Tetragonal Li5Cl4Br from first principles

Li5Cl4Br was derived from Ag5Cl4Br (I4/mmm; itself made from AgCl by substitution) by replacing Ag by Li.

Method
The DFT code relaxed the cell in PBEsol, with the DFT code's soft PAW datasets, plane waves to 420 eV, Gaussian smearing of 0.02 eV. That geometry also served for the hybrid PBEsol0. A copy was also relaxed with the machine-learned potential PET-OMat-S and r2SCAN.

The formation energy's elemental references include the Br2 molecule.

Structure
Tetragonal, I4/mmm (No. 139), with a = 3.642 Å, c = 25.657 Å
Cl 4e (0, 0, 0.1030), 4e (0, 0, 0.2986)
Br 2b (0, 0, 1/2)
Li 2a (0, 0, 0), 4e (0, 0, 0.3950), 4e (0, 0, 0.2006)

Stability
At 0 K, PBEsol finds no imaginary vibration at the zone centre.

Properties
Property | Method and value
Band gap (eV) | PBEsol gives 5.69, PBEsol0 gives 7.72, r2SCAN gives 6.60
Formation energy (eV/atom) | PBEsol gives −1.837, PET-OMat-S gives −1.895, r2SCAN gives −2.016
Volume per atom (Å³) | PBEsol gives 17.01, PET-OMat-S gives 17.85, r2SCAN gives 17.54
Mean static permittivity | PBEsol gives 14.0
Bulk modulus (GPa) | PBEsol gives 33, PET-OMat-S gives 29
Harmonic-mean electron mass (m_e) | PBEsol gives 0.436, r2SCAN gives 0.448
Harmonic-mean hole mass (m_e) | PBEsol gives 0.95, r2SCAN gives 1.03
Mean electronic permittivity | PBEsol gives 3.16
Shear modulus (GPa) | PBEsol gives 22, PET-OMat-S gives 19

In PBEsol the gap is indirect; the valence edge is mainly Br p; the conduction edge is mainly Li s and Cl s.

Computing times, on virtual CPUs of a shared Intel Xeon (Granite Rapids) server
Method | k-points | One run
PBEsol | 8×8×8 | 60 s on 1 CPU
r2SCAN | 8×8×8 | 29 s on 1 CPU
PBEsol0 | 4×4×4 | 1.8 min on 2 CPUs
PET-OMat-S | n/a | under 1 s on 1 CPU
One run is the wall time to compute the 10-atom cell from scratch, at fixed geometry with those k-points, plus any analysis of its bands, orbitals and charges, which differs between methods.